Crystal record: Mg2RuFeO6 (R3)

The starting structure is a calculated one from the Alexandria database (agm004948088). Under r2SCAN, the cell relaxed in another spin state than its last run found. The relaxed state has a net moment of 5.3 μB per cell, against 8.0, and lies 0.448 eV per cell higher. The last r2SCAN run on this cell left a force of 0.32 eV/Å and a stress of 3.6 GPa, so it isn't at rest in the electronic state that this run found. That state may be a false one, with values that are far off.

The geometry is from r2SCAN (VASP, 520 eV cutoff) under symmetry constraints. Single-point runs followed with the hybrid HSE06 (VASP) and PBEsol+U (VASP; U = 4.3 eV on Fe d). Values from the machine-learned potential MACE-MPA-0+D3(BJ) follow a separate relaxation.

Computing times, on virtual CPUs of a shared AMD EPYC server
Method | k-points | One run
r2SCAN (VASP) | 6×6×6 | not given
r2SCAN (GPAW) | 6×6×6 | 32 min on 8 CPUs
PBEsol+U (VASP) | 6×6×6 | not given
mBJ (VASP) | 6×6×6 | not given
CAM-B3LYP (VASP) | 4×4×4 | not given
HSE06 (VASP) | 4×4×4 | not given
MACE-MPA-0+D3(BJ) | n/a | under 1 s on 1 CPU
PBEsol+DMFT (w2dynamics) | 8×8×8 | not given
One run is the wall time to compute the 10-atom cell from scratch, at fixed geometry with those k-points, plus any analysis of its bands, orbitals and charges, which differs between methods. DMFT's k-points and times are for primitive cells, which can have fewer atoms, and one run covers its bands and all the iterations of its loop.

The spins were started parallel, and another order may lie lower.

Trigonal, R3 (No. 146, hexagonal axes), with a = 5.068 Å, c = 13.640 Å
O 9b (0.3206, 0.0267, 0.1076), 9b (0.3135, 0.3541, 0.2752)
Mg 3a (0, 0, 0.0013), 3a (0, 0, 0.4984)
Fe 3a (0, 0, 0.2091)
Ru 3a (0, 0, 0.7027)

Mg has 6 O at 2.02 to 2.15 Å; Fe has 6 O at 1.92 to 2.09 Å; Ru has 6 O at 1.93 to 2.00 Å.

Band gap (eV): r2SCAN gives 0.46, HSE06 gives 1.95, PBEsol+U gives 0.00
Formation energy (eV/atom): r2SCAN gives −2.001
Spin moment per atom (μB): r2SCAN gives 0.80, HSE06 gives 0.80, PBEsol+U gives 0.55
Volume per atom (Å³): r2SCAN gives 10.11, MACE-MPA-0+D3(BJ) gives 10.50
Bulk modulus (GPa): MACE-MPA-0+D3(BJ) gives 149

In r2SCAN the valence edge is mainly O p and Fe d; the conduction edge is mainly Ru d and Fe d. In GPAW, r2SCAN converged to another spin state. With 8×8×8 k-points in place of 6×6×6, r2SCAN converged to another spin state. Dynamical mean-field theory (PBEsol+DMFT in w2dynamics; U = 7.2 eV and J = 0.82 eV on Fe d; U = 4.8 eV and J = 0.62 eV on Ru d; a static U of 8 eV on O p) describes the paramagnet at 600 K. Such results depend on U and J, and a gap is typically 0.6 eV off. The paramagnet is an insulator, whose states are 48% Fe and Ru d just below the gap and 75% just above. It has a gap of about 0.7 eV and unscreened d moments of up to 4.5 μB.

At 0 K, MACE-MPA-0+D3(BJ) finds no imaginary vibration in a supercell of 80 atoms.